Crystal record: NbW2Mo3 (Cmm2)

The starting structure is that of Mo (Im-3m), with 1/3 of the Mo replaced by W and 1/6 of the Mo replaced by Nb in one ordered arrangement.

How was it computed?
VASP relaxed the cell in PBE, with PBE PAW potentials (Nb_sv, Mo_sv, W_sv), a 450 eV cutoff, Gaussian smearing of 0.1 eV. A copy was also relaxed with the machine-learned potential PET-OMat-S.

Computing times, on virtual CPUs of a shared server
Method | k-points | One run
PBE (VASP) | 14×14×3 | 3.8 min on 1 CPU
r2SCAN (VASP) | 14×14×3 | 5.8 min on 2 CPUs
PET-OMat-S | n/a | under 1 s on 1 CPU
One run is the wall time to compute the 6-atom cell from scratch, at fixed geometry with those k-points, plus any analysis of its bands, orbitals and charges, which differs between methods.

The density of states is a broadened average over interpolated bands, and can be 20% or more from the value at the Fermi level itself.

Where are the atoms?
The crystal is orthorhombic, Cmm2 (No. 35), with a = 3.187 Å, b = 4.517 Å, c = 13.551 Å. Its sites are Nb 2a (0, 0, 0.6654); Mo 2b (0, 1/2, 0.4943), 2a (0, 0, 0.3319), 2b (0, 1/2, 0.1677); W 2a (0, 0, 0.0028), 2b (0, 1/2, 0.8378).

What does the calculation predict?
Property | Method and value
Formation energy (eV/atom) | PBE gives −0.036, PET-OMat-S gives −0.027
Volume per atom (Å³) | PBE gives 16.25, PET-OMat-S gives 16.29
Bulk modulus (GPa) | PBE gives 258, PET-OMat-S gives 250
Density of states at E_F (states/eV per atom) | PBE gives 0.50
Shear modulus (GPa) | PBE gives 117, PET-OMat-S gives 106
Debye temperature from elasticity (K) | PBE gives 397, PET-OMat-S gives 379
Highest phonon at Γ (cm⁻¹) | PBE gives 248, PET-OMat-S gives 247

It has no band gap in PBE, and the states at the Fermi level are mainly Mo d and W d.

What is known of its stability?
At 0 K, PBE finds no imaginary vibration at the zone centre.